Computed properties of Cd4Br3Cl5 (Pm)

Cd4Br3Cl5 was modelled from CdBr2 (R-3m) by replacing 62.5% of the Br by Cl in an ordered pattern.

Method
We optimised the atoms and lattice with plane-wave r2SCAN+D3(BJ) in our DFT code, keeping the symmetry. For comparison we relaxed it with the hybrid HSE06+D3(BJ) (our DFT code) and rVV10 (our DFT code).

Computing times, on virtual CPUs of a shared AMD EPYC server
Method | k-points | One run
r2SCAN+D3(BJ) (our DFT code) | 7×4×2 | 2.3 min on 1 CPU
r2SCAN+D3(BJ) (VASP) | 7×4×2 | not given
rVV10 (our DFT code) | 7×4×2 | 65 s on 1 CPU
r2SCAN+D4 (our DFT code) | 7×4×2 | 83 s on 1 CPU
MS1 (VASP) | 7×4×2 | not given
HISS (our DFT code) | 4×2×1 | 83 s on 1 CPU
HSE06+D3(BJ) (our DFT code) | 5×3×2 | 2.6 min on 2 CPUs
One run is the wall time to compute the 12-atom cell from scratch, at fixed geometry with those k-points, plus any analysis of its bands, orbitals and charges, which differs between methods. Semilocal runs correct the energies, forces and stresses of HSE06+D3(BJ) (our DFT code) for a coarse k-mesh, and a single run's time leaves them out.

The formation energy's elemental references include the Br2 molecule. HSE06+D3(BJ) (our DFT code): In tests on layered crystals, this functional made a layer's own lattice about 1% too small, and put the layers about 3% too close. The HSE06+D3(BJ) k-mesh is coarse, which can put its gap about 0.05 eV off.

Properties
Property | r2SCAN+D3(BJ) | HSE06+D3(BJ) | rVV10
Band gap (eV) | 3.61 | 4.26 | 2.55
Formation energy (eV/atom) | −1.346 | −1.258 | −1.222
Volume per atom (Å³) | 26.49 | 25.79 | 26.88
Bulk modulus (GPa) | n/a | 23 | 23
Harmonic-mean electron mass (m_e) | 0.346 | 0.324 | 0.297

In r2SCAN+D3(BJ) the gap is direct in this ordered cell; the valence edge is mainly Br p. Local-orbital LDA in the program SIESTA disagrees on the volume per atom, giving 23.56 Å³.

Stability
At 0 K, r2SCAN+D3(BJ) finds no imaginary vibration at the zone centre. Its r2SCAN+D3(BJ) energy of mixing from CdBr2 and CdCl2 in the R-3m structure is +3 meV/atom.

Structure
The crystal is monoclinic (Pm). Its primitive cell in fractional coordinates:
a, b, c = 3.9, 6.731, 12.282 Å; α, β, γ = 99.63°, 90°, 90°
Cl 0 0.8642 0.6143
Cl 0 0.1248 0.3798
Cl 0 0.7099 0.1208
Cl 0.5 0.2092 0.1219
Cl 0 0.3049 0.8884
Br 0.5 0.3654 0.6304
Br 0.5 0.6191 0.3664
Br 0.5 0.8008 0.8729
Cd 0 0.0086 0.0054
Cd 0.5 0.5061 0.0045
Cd 0.5 0.9935 0.4965
Cd 0 0.4935 0.4988